Tetragonal CaNiPCl from first principles

This crystal was derived from MgCuNCl (I-4m2; itself made from Mg2NF by substitution) by replacing N by P, then replacing Cu by Ni, then replacing Mg by Ca.

Method
VASP relaxed the cell in PBE, with PBE PAW potentials (P, Cl, Ca_sv, Ni), a 450 eV cutoff, Gaussian smearing of 0.1 eV. A copy was also relaxed with the machine-learned potential MACE-MPA-0.

Computing times, on virtual CPUs of a shared server
Method | k-points | One run
PBE (VASP) | 8×8×8 | 2.2 min on 2 CPUs
MACE-MPA-0 | n/a | under 1 s on 1 CPU
One run is the wall time to compute the 8-atom cell from scratch, at fixed geometry with those k-points, plus any analysis of its bands, orbitals and charges, which differs between methods.

A machine-learned potential finds that this structure, once disturbed, distorts and gains at least 340 meV per atom. The density of states is a broadened average over interpolated bands, and can be 20% or more from the value at the Fermi level itself. The properties listed below are for a state with no moment on Ni. The formation energy's elemental references include orthorhombic P.

Structure
{"space_group": "I-4m2 (No. 119)", "abc_angstrom": [5.409, 5.409, 11.208], "angles": [90, 90, 90], "sites": [["P", "2a", 0, 0, 0], ["P", "2c", 0, 0.5, 0.25], ["Ca", "4e", 0, 0, 0.2548], ["Cl", "2b", 0, 0, 0.5], ["Cl", "2d", 0.5, 0, 0.25], ["Ni", "4f", 0, 0.5, 0.0603]]}

Properties
Property | PBE | MACE-MPA-0
Formation energy (eV/atom) | −0.705 | −0.726
Volume per atom (Å³) | 20.49 | 21.27
Density of states at E_F (states/eV per atom) | 0.64 | n/a

It has no band gap in PBE.

Stability
At 0 K, MACE-MPA-0 finds it unstable, with imaginary vibration at the zone centre (down to 214i cm⁻¹).